Relaxed structures: Pb6S3Se2Te

Hydrostatic pressure was applied to Pb6S3Se2Te. The atoms and the lattice relaxed at each pressure.

Pb6S3Se2Te (P4/mmm), unstable to distortion according to a learned potential, relaxed in PBEsol (Quantum ESPRESSO):
{"group": "P4/mmm", "cell": {"a": 4.296, "c": 18.189}, "sites": [["Pb", "1b", 0, 0, 0.5], ["Pb", "1c", 0.5, 0.5, 0], ["Pb", "2g", 0, 0, 0.1655], ["Pb", "2h", 0.5, 0.5, 0.3275], ["S", "1a", 0, 0, 0], ["S", "2g", 0, 0, 0.3309], ["Se", "2h", 0.5, 0.5, 0.1641], ["Te", "1d", 0.5, 0.5, 0.5]]}

Pb6S3Se2Te (P4/mmm), unstable to distortion according to a learned potential, relaxed in BLYP (VASP):
{"group": "P4/mmm", "cell": {"a": 4.477, "c": 18.956}, "sites": [["Pb", "1b", 0, 0, 0.5], ["Pb", "1c", 0.5, 0.5, 0], ["Pb", "2g", 0, 0, 0.1652], ["Pb", "2h", 0.5, 0.5, 0.3264], ["S", "1a", 0, 0, 0], ["S", "2g", 0, 0, 0.3289], ["Se", "2h", 0.5, 0.5, 0.164], ["Te", "1d", 0.5, 0.5, 0.5]]}

Pb6S3Se2Te (P4/mmm), unstable to distortion according to a learned potential, relaxed in TPSS (VASP):
{"group": "P4/mmm", "cell": {"a": 4.353, "c": 18.431}, "sites": [["Pb", "1b", 0, 0, 0.5], ["Pb", "1c", 0.5, 0.5, 0], ["Pb", "2g", 0, 0, 0.1655], ["Pb", "2h", 0.5, 0.5, 0.3272], ["S", "1a", 0, 0, 0], ["S", "2g", 0, 0, 0.3306], ["Se", "2h", 0.5, 0.5, 0.164], ["Te", "1d", 0.5, 0.5, 0.5]]}

Pb6S3Se2Te (P4/mmm), unstable to distortion according to a learned potential, relaxed in PBE (SIESTA):
{"group": "P4/mmm", "cell": {"a": 4.403, "c": 18.646}, "sites": [["Pb", "1b", 0, 0, 0.5], ["Pb", "1c", 0.5, 0.5, 0], ["Pb", "2g", 0, 0, 0.1655], ["Pb", "2h", 0.5, 0.5, 0.3276], ["S", "1a", 0, 0, 0], ["S", "2g", 0, 0, 0.3307], ["Se", "2h", 0.5, 0.5, 0.1642], ["Te", "1d", 0.5, 0.5, 0.5]]}

Pb6S3Se2Te (P4/mmm), at 0.5 GPa, relaxed in PBEsol (Quantum ESPRESSO):
{"group": "P4/mmm", "cell": {"a": 4.283, "c": 18.133}, "sites": [["Pb", "1b", 0, 0, 0.5], ["Pb", "1c", 0.5, 0.5, 0], ["Pb", "2g", 0, 0, 0.1655], ["Pb", "2h", 0.5, 0.5, 0.3275], ["S", "1a", 0, 0, 0], ["S", "2g", 0, 0, 0.331], ["Se", "2h", 0.5, 0.5, 0.1641], ["Te", "1d", 0.5, 0.5, 0.5]]}

Pb6S3Se2Te (P4/mmm), at 0.5 GPa, relaxed in TPSS (VASP):
{"group": "P4/mmm", "cell": {"a": 4.339, "c": 18.373}, "sites": [["Pb", "1b", 0, 0, 0.5], ["Pb", "1c", 0.5, 0.5, 0], ["Pb", "2g", 0, 0, 0.1655], ["Pb", "2h", 0.5, 0.5, 0.3273], ["S", "1a", 0, 0, 0], ["S", "2g", 0, 0, 0.3308], ["Se", "2h", 0.5, 0.5, 0.164], ["Te", "1d", 0.5, 0.5, 0.5]]}

Pb6S3Se2Te (P4/mmm), at 0.5 GPa, relaxed in PBE (SIESTA):
{"group": "P4/mmm", "cell": {"a": 4.388, "c": 18.58}, "sites": [["Pb", "1b", 0, 0, 0.5], ["Pb", "1c", 0.5, 0.5, 0], ["Pb", "2g", 0, 0, 0.1656], ["Pb", "2h", 0.5, 0.5, 0.3277], ["S", "1a", 0, 0, 0], ["S", "2g", 0, 0, 0.331], ["Se", "2h", 0.5, 0.5, 0.1642], ["Te", "1d", 0.5, 0.5, 0.5]]}

Pb6S3Se2Te (P4/mmm), at 1 GPa, relaxed in PBEsol (Quantum ESPRESSO):
{"group": "P4/mmm", "cell": {"a": 4.271, "c": 18.081}, "sites": [["Pb", "1b", 0, 0, 0.5], ["Pb", "1c", 0.5, 0.5, 0], ["Pb", "2g", 0, 0, 0.1656], ["Pb", "2h", 0.5, 0.5, 0.3276], ["S", "1a", 0, 0, 0], ["S", "2g", 0, 0, 0.3312], ["Se", "2h", 0.5, 0.5, 0.1641], ["Te", "1d", 0.5, 0.5, 0.5]]}

Pb6S3Se2Te (P4/mmm), at 1 GPa, relaxed in TPSS (VASP):
{"group": "P4/mmm", "cell": {"a": 4.326, "c": 18.316}, "sites": [["Pb", "1b", 0, 0, 0.5], ["Pb", "1c", 0.5, 0.5, 0], ["Pb", "2g", 0, 0, 0.1655], ["Pb", "2h", 0.5, 0.5, 0.3274], ["S", "1a", 0, 0, 0], ["S", "2g", 0, 0, 0.3309], ["Se", "2h", 0.5, 0.5, 0.164], ["Te", "1d", 0.5, 0.5, 0.5]]}

Pb6S3Se2Te (P4/mmm), at 1 GPa, relaxed in PBE (SIESTA):
{"group": "P4/mmm", "cell": {"a": 4.374, "c": 18.52}, "sites": [["Pb", "1b", 0, 0, 0.5], ["Pb", "1c", 0.5, 0.5, 0], ["Pb", "2g", 0, 0, 0.1656], ["Pb", "2h", 0.5, 0.5, 0.3278], ["S", "1a", 0, 0, 0], ["S", "2g", 0, 0, 0.3311], ["Se", "2h", 0.5, 0.5, 0.1642], ["Te", "1d", 0.5, 0.5, 0.5]]}

Pb6S3Se2Te (P4/mmm), at 2 GPa, relaxed in PBEsol (Quantum ESPRESSO):
{"group": "P4/mmm", "cell": {"a": 4.247, "c": 17.982}, "sites": [["Pb", "1b", 0, 0, 0.5], ["Pb", "1c", 0.5, 0.5, 0], ["Pb", "2g", 0, 0, 0.1656], ["Pb", "2h", 0.5, 0.5, 0.3277], ["S", "1a", 0, 0, 0], ["S", "2g", 0, 0, 0.3314], ["Se", "2h", 0.5, 0.5, 0.1641], ["Te", "1d", 0.5, 0.5, 0.5]]}

Pb6S3Se2Te (P4/mmm), at 2 GPa, relaxed in BLYP (VASP):
{"group": "P4/mmm", "cell": {"a": 4.413, "c": 18.681}, "sites": [["Pb", "1b", 0, 0, 0.5], ["Pb", "1c", 0.5, 0.5, 0], ["Pb", "2g", 0, 0, 0.1653], ["Pb", "2h", 0.5, 0.5, 0.327], ["S", "1a", 0, 0, 0], ["S", "2g", 0, 0, 0.3299], ["Se", "2h", 0.5, 0.5, 0.164], ["Te", "1d", 0.5, 0.5, 0.5]]}

Pb6S3Se2Te (P4/mmm), at 2 GPa, relaxed in TPSS (VASP):
{"group": "P4/mmm", "cell": {"a": 4.301, "c": 18.211}, "sites": [["Pb", "1b", 0, 0, 0.5], ["Pb", "1c", 0.5, 0.5, 0], ["Pb", "2g", 0, 0, 0.1656], ["Pb", "2h", 0.5, 0.5, 0.3275], ["S", "1a", 0, 0, 0], ["S", "2g", 0, 0, 0.3312], ["Se", "2h", 0.5, 0.5, 0.164], ["Te", "1d", 0.5, 0.5, 0.5]]}

Pb6S3Se2Te (P4/mmm), at 2 GPa, relaxed in PBE (SIESTA):
{"group": "P4/mmm", "cell": {"a": 4.347, "c": 18.404}, "sites": [["Pb", "1b", 0, 0, 0.5], ["Pb", "1c", 0.5, 0.5, 0], ["Pb", "2g", 0, 0, 0.1655], ["Pb", "2h", 0.5, 0.5, 0.3279], ["S", "1a", 0, 0, 0], ["S", "2g", 0, 0, 0.3313], ["Se", "2h", 0.5, 0.5, 0.1642], ["Te", "1d", 0.5, 0.5, 0.5]]}
